Relaxed structures: PbGe8Si3

Shear strain was applied to PbGe8Si3 between [1-100] and [11-20]. The strain is the decrease of the right angle between them, in hundredths of a radian. Indices refer to the conventional cell of the ordered crystal (P3m1). Only the atoms relaxed in the strained cells.

PbGe8Si3 (P3m1), relaxed in WC (GPAW):
{"group": "P3m1", "cell": {"a": 4.017, "c": 20.11}, "sites": [["Ge", "1b", "1/3", "2/3", 0.3247], ["Ge", "1b", "1/3", "2/3", 0.6478], ["Ge", "1b", "1/3", "2/3", 0.8479], ["Ge", "1b", "1/3", "2/3", 0.9708], ["Ge", "1c", "2/3", "1/3", 0.0128], ["Ge", "1c", "2/3", "1/3", 0.3656], ["Ge", "1c", "2/3", "1/3", 0.4893], ["Ge", "1c", "2/3", "1/3", 0.8065], ["Pb", "1b", "1/3", "2/3", 0.1897], ["Si", "1b", "1/3", "2/3", 0.5272], ["Si", "1c", "2/3", "1/3", 0.1316], ["Si", "1c", "2/3", "1/3", 0.6861]]}

PbGe8Si3 (P3m1), relaxed in SOGGA (VASP):
{"group": "P3m1", "cell": {"a": 3.987, "c": 20.005}, "sites": [["Ge", "1b", "1/3", "2/3", 0.3255], ["Ge", "1b", "1/3", "2/3", 0.6476], ["Ge", "1b", "1/3", "2/3", 0.8478], ["Ge", "1b", "1/3", "2/3", 0.9705], ["Ge", "1c", "2/3", "1/3", 0.0124], ["Ge", "1c", "2/3", "1/3", 0.3663], ["Ge", "1c", "2/3", "1/3", 0.4898], ["Ge", "1c", "2/3", "1/3", 0.8061], ["Pb", "1b", "1/3", "2/3", 0.1902], ["Si", "1b", "1/3", "2/3", 0.5273], ["Si", "1c", "2/3", "1/3", 0.1308], ["Si", "1c", "2/3", "1/3", 0.6858]]}

PbGe8Si3 (P3m1), relaxed in LAK (VASP):
{"group": "P3m1", "cell": {"a": 4.099, "c": 20.393}, "sites": [["Ge", "1b", "1/3", "2/3", 0.3242], ["Ge", "1b", "1/3", "2/3", 0.648], ["Ge", "1b", "1/3", "2/3", 0.848], ["Ge", "1b", "1/3", "2/3", 0.9716], ["Ge", "1c", "2/3", "1/3", 0.0134], ["Ge", "1c", "2/3", "1/3", 0.365], ["Ge", "1c", "2/3", "1/3", 0.4894], ["Ge", "1c", "2/3", "1/3", 0.8065], ["Pb", "1b", "1/3", "2/3", 0.1877], ["Si", "1b", "1/3", "2/3", 0.5273], ["Si", "1c", "2/3", "1/3", 0.1326], ["Si", "1c", "2/3", "1/3", 0.6863]]}

PbGe8Si3 (P3m1), relaxed in HISS (our DFT code):
{"group": "P3m1", "cell": {"a": 3.993, "c": 19.897}, "sites": [["Ge", "1b", "1/3", "2/3", 0.3215], ["Ge", "1b", "1/3", "2/3", 0.6476], ["Ge", "1b", "1/3", "2/3", 0.8499], ["Ge", "1b", "1/3", "2/3", 0.9734], ["Ge", "1c", "2/3", "1/3", 0.0147], ["Ge", "1c", "2/3", "1/3", 0.3628], ["Ge", "1c", "2/3", "1/3", 0.4867], ["Ge", "1c", "2/3", "1/3", 0.8082], ["Pb", "1b", "1/3", "2/3", 0.1868], ["Si", "1b", "1/3", "2/3", 0.5261], ["Si", "1c", "2/3", "1/3", 0.1352], ["Si", "1c", "2/3", "1/3", 0.6871]]}

PbGe8Si3 (P3m1), relaxed in vdW-DF (SIESTA):
{"group": "P3m1", "cell": {"a": 4.178, "c": 20.748}, "sites": [["Ge", "1b", "1/3", "2/3", 0.324], ["Ge", "1b", "1/3", "2/3", 0.6481], ["Ge", "1b", "1/3", "2/3", 0.8478], ["Ge", "1b", "1/3", "2/3", 0.9718], ["Ge", "1c", "2/3", "1/3", 0.0133], ["Ge", "1c", "2/3", "1/3", 0.3649], ["Ge", "1c", "2/3", "1/3", 0.4896], ["Ge", "1c", "2/3", "1/3", 0.8066], ["Pb", "1b", "1/3", "2/3", 0.1875], ["Si", "1b", "1/3", "2/3", 0.5273], ["Si", "1c", "2/3", "1/3", 0.1328], ["Si", "1c", "2/3", "1/3", 0.6863]]}

PbGe8Si3 (P3m1), +0.75% shear strain between [1-100] and [11-20], relaxed in r2SCAN (our DFT code):
12
Lattice="3.4907 2.0241 0 -3.4757 1.998 0 0 0 20.009" pbc="T T T"
Ge 1.166 2.021 0.268
Si 1.162 2.031 2.665
Pb -1.161 2.015 3.767
Ge -1.153 2.004 6.48
Ge 1.168 2.019 7.292
Ge 1.173 2.011 9.774
Si -1.149 1.997 10.537
Ge -1.149 1.996 12.961
Si 1.172 2.01 13.734
Ge 1.169 2.017 16.15
Ge -1.153 2.004 16.98
Ge -1.155 2.007 19.447

PbGe8Si3 (P3m1), +0.75% shear strain between [1-100] and [11-20], relaxed in PBEsol (our DFT code):
12
Lattice="3.4764 2.0158 0 -3.4614 1.9898 0 0 0 20.1191" pbc="T T T"
Ge 1.163 2.011 0.249
Si 1.164 2.011 2.627
Pb -1.147 1.991 3.823
Ge -1.148 1.994 6.548
Ge 1.164 2.008 7.37
Ge 1.164 2.011 9.855
Si -1.149 1.997 10.615
Ge -1.149 1.997 13.031
Si 1.164 2.01 13.801
Ge 1.164 2.011 16.218
Ge -1.149 1.997 17.056
Ge -1.149 1.996 19.522

PbGe8Si3 (P3m1), +0.75% shear strain between [1-100] and [11-20], relaxed in LAK (VASP):
12
Lattice="3.5574 2.0628 0 -3.5421 2.0361 0 0 0 20.3937" pbc="T T T"
Ge 1.192 2.055 0.273
Si 1.19 2.058 2.703
Pb -1.176 2.043 3.827
Ge -1.176 2.042 6.613
Ge 1.191 2.056 7.445
Ge 1.191 2.056 9.98
Si -1.175 2.043 10.754
Ge -1.175 2.043 13.214
Si 1.191 2.055 13.997
Ge 1.191 2.057 16.447
Ge -1.176 2.043 17.294
Ge -1.175 2.041 19.814

PbGe8Si3 (P3m1), +0.75% shear strain between [1-100] and [11-20], relaxed in vdW-DF (SIESTA):
12
Lattice="3.6264 2.1027 0 -3.6107 2.0756 0 0 0 20.7486" pbc="T T T"
Ge 1.214 2.1 0.276
Si 1.216 2.098 2.756
Pb -1.2 2.076 3.89
Ge -1.199 2.081 6.723
Ge 1.213 2.096 7.571
Ge 1.214 2.096 10.159
Si -1.198 2.083 10.941
Ge -1.198 2.082 13.447
Si 1.215 2.095 14.24
Ge 1.215 2.097 16.735
Ge -1.198 2.083 17.59
Ge -1.2 2.084 20.163

PbGe8Si3 (P3m1), +1.5% shear strain between [1-100] and [11-20], relaxed in r2SCAN (our DFT code):
12
Lattice="3.4983 2.0372 0 -3.4681 1.9849 0 0 0 20.009" pbc="T T T"
Ge 1.175 2.028 0.268
Si 1.169 2.038 2.665
Pb -1.153 2.007 3.768
Ge -1.146 1.997 6.48
Ge 1.175 2.025 7.292
Ge 1.18 2.018 9.774
Si -1.141 1.991 10.537
Ge -1.142 1.99 12.961
Si 1.18 2.017 13.734
Ge 1.176 2.024 16.149
Ge -1.146 1.997 16.98
Ge -1.147 2 19.447

PbGe8Si3 (P3m1), +1.5% shear strain between [1-100] and [11-20], relaxed in PBEsol (our DFT code):
12
Lattice="3.4839 2.0288 0 -3.4539 1.9768 0 0 0 20.1191" pbc="T T T"
Ge 1.17 2.03 0.254
Si 1.187 2.046 2.64
Pb -1.119 2.003 3.817
Ge -1.139 1.986 6.539
Ge 1.174 2.017 7.361
Ge 1.162 2.001 9.848
Si -1.151 1.974 10.611
Ge -1.151 1.974 13.032
Si 1.162 2.003 13.804
Ge 1.169 2.015 16.222
Ge -1.144 1.987 17.059
Ge -1.141 1.998 19.528

PbGe8Si3 (P3m1), +1.5% shear strain between [1-100] and [11-20], relaxed in WC (GPAW):
12
Lattice="3.4939 2.0346 0 -3.4638 1.9824 0 0 0 20.1099" pbc="T T T"
Ge 1.175 2.036 0.261
Si 1.183 2.051 2.654
Pb -1.132 2.009 3.811
Ge -1.144 1.991 6.525
Ge 1.176 2.022 7.347
Ge 1.169 2.007 9.837
Si -1.15 1.979 10.6
Ge -1.15 1.98 13.026
Si 1.169 2.009 13.798
Ge 1.173 2.022 16.22
Ge -1.146 1.993 17.054
Ge -1.144 2.004 19.526

PbGe8Si3 (P3m1), +1.5% shear strain between [1-100] and [11-20], relaxed in LAK (VASP):
12
Lattice="3.5651 2.0761 0 -3.5344 2.0228 0 0 0 20.3937" pbc="T T T"
Ge 1.199 2.064 0.272
Si 1.198 2.065 2.703
Pb -1.168 2.034 3.828
Ge -1.168 2.035 6.613
Ge 1.199 2.062 7.445
Ge 1.199 2.062 9.98
Si -1.168 2.037 10.754
Ge -1.168 2.036 13.215
Si 1.199 2.062 13.997
Ge 1.199 2.063 16.448
Ge -1.168 2.036 17.294
Ge -1.168 2.037 19.814

PbGe8Si3 (P3m1), +1.5% shear strain between [1-100] and [11-20], relaxed in HISS (our DFT code):
12
Lattice="3.4733 2.0226 0 -3.4433 1.9707 0 0 0 19.8957" pbc="T T T"
Ge 1.169 1.997 0.292
Si 1.17 2.004 2.69
Pb -1.135 1.985 3.716
Ge -1.138 1.989 6.397
Ge 1.167 2.013 7.218
Ge 1.165 2.017 9.684
Si -1.141 1.991 10.467
Ge -1.139 1.986 12.885
Si 1.166 2.011 13.67
Ge 1.169 2.008 16.08
Ge -1.137 1.983 16.909
Ge -1.136 1.975 19.367

PbGe8Si3 (P3m1), +1.5% shear strain between [1-100] and [11-20], relaxed in vdW-DF (SIESTA):
12
Lattice="3.6342 2.1163 0 -3.6029 2.062 0 0 0 20.7486" pbc="T T T"
Ge 1.223 2.106 0.276
Si 1.224 2.106 2.756
Pb -1.191 2.069 3.89
Ge -1.191 2.073 6.722
Ge 1.221 2.101 7.571
Ge 1.221 2.103 10.159
Si -1.191 2.077 10.941
Ge -1.191 2.075 13.447
Si 1.222 2.101 14.24
Ge 1.222 2.105 16.735
Ge -1.19 2.077 17.591
Ge -1.19 2.077 20.163

PbGe8Si3 (P3m1), +2.25% shear strain between [1-100] and [11-20], relaxed in r2SCAN (our DFT code):
12
Lattice="3.5058 2.0502 0 -3.4606 1.9718 0 0 0 20.009" pbc="T T T"
Ge 1.181 2.037 0.266
Si 1.174 2.053 2.662
Pb -1.149 2.004 3.77
Ge -1.139 1.989 6.483
Ge 1.182 2.032 7.294
Ge 1.19 2.021 9.776
Si -1.131 1.981 10.537
Ge -1.131 1.979 12.961
Si 1.19 2.02 13.733
Ge 1.184 2.031 16.148
Ge -1.138 1.99 16.978
Ge -1.141 1.995 19.445

PbGe8Si3 (P3m1), +2.25% shear strain between [1-100] and [11-20], relaxed in PBEsol (our DFT code):
12
Lattice="3.4915 2.0418 0 -3.4464 1.9638 0 0 0 20.1191" pbc="T T T"
Ge 1.179 2.038 0.254
Si 1.197 2.058 2.64
Pb -1.108 1.998 3.817
Ge -1.131 1.979 6.539
Ge 1.182 2.024 7.361
Ge 1.168 2.006 9.848
Si -1.145 1.965 10.611
Ge -1.145 1.966 13.034
Si 1.168 2.007 13.805
Ge 1.175 2.022 16.223
Ge -1.137 1.98 17.058
Ge -1.133 1.992 19.527

PbGe8Si3 (P3m1), +2.25% shear strain between [1-100] and [11-20], relaxed in WC (GPAW):
12
Lattice="3.5015 2.0477 0 -3.4563 1.9694 0 0 0 20.1099" pbc="T T T"
Ge 1.182 2.044 0.261
Si 1.192 2.062 2.655
Pb -1.123 2.003 3.811
Ge -1.136 1.983 6.525
Ge 1.183 2.029 7.346
Ge 1.176 2.012 9.836
Si -1.143 1.971 10.6
Ge -1.143 1.972 13.027
Si 1.176 2.014 13.798
Ge 1.18 2.029 16.22
Ge -1.138 1.986 17.054
Ge -1.136 1.998 19.527

PbGe8Si3 (P3m1), +2.25% shear strain between [1-100] and [11-20], relaxed in SOGGA (VASP):
12
Lattice="3.4755 2.0325 0 -3.4306 1.9548 0 0 0 20.0034" pbc="T T T"
Ge 1.172 2.029 0.252
Si 1.182 2.036 2.625
Pb -1.112 1.976 3.8
Ge -1.128 1.967 6.506
Ge 1.174 2.011 7.321
Ge 1.167 2.005 9.793
Si -1.135 1.964 10.546
Ge -1.134 1.961 12.954
Si 1.168 2.003 13.719
Ge 1.173 2.015 16.126
Ge -1.128 1.973 16.961
Ge -1.128 1.983 19.417

PbGe8Si3 (P3m1), +2.25% shear strain between [1-100] and [11-20], relaxed in LAK (VASP):
12
Lattice="3.5728 2.0894 0 -3.5267 2.0095 0 0 0 20.3937" pbc="T T T"
Ge 1.207 2.071 0.272
Si 1.207 2.076 2.702
Pb -1.159 2.028 3.828
Ge -1.161 2.029 6.614
Ge 1.205 2.069 7.446
Ge 1.205 2.067 9.981
Si -1.161 2.03 10.755
Ge -1.16 2.028 13.215
Si 1.206 2.066 13.996
Ge 1.206 2.07 16.447
Ge -1.16 2.029 17.293
Ge -1.159 2.03 19.813

PbGe8Si3 (P3m1), +2.25% shear strain between [1-100] and [11-20], relaxed in HISS (our DFT code):
12
Lattice="3.4807 2.0355 0 -3.4358 1.9577 0 0 0 19.8957" pbc="T T T"
Ge 1.176 2.004 0.292
Si 1.178 2.015 2.69
Pb -1.129 1.98 3.717
Ge -1.132 1.981 6.397
Ge 1.174 2.019 7.219
Ge 1.173 2.023 9.684
Si -1.132 1.984 10.467
Ge -1.131 1.978 12.885
Si 1.174 2.016 13.669
Ge 1.176 2.014 16.08
Ge -1.129 1.976 16.909
Ge -1.129 1.969 19.366

PbGe8Si3 (P3m1), +2.25% shear strain between [1-100] and [11-20], relaxed in vdW-DF (SIESTA):
12
Lattice="3.6421 2.1299 0 -3.5951 2.0485 0 0 0 20.7486" pbc="T T T"
Ge 1.231 2.12 0.273
Si 1.226 2.126 2.747
Pb -1.192 2.067 3.895
Ge -1.183 2.066 6.728
Ge 1.228 2.11 7.576
Ge 1.233 2.103 10.164
Si -1.179 2.064 10.943
Ge -1.179 2.06 13.447
Si 1.233 2.1 14.239
Ge 1.23 2.11 16.733
Ge -1.182 2.068 17.588
Ge -1.182 2.075 20.158
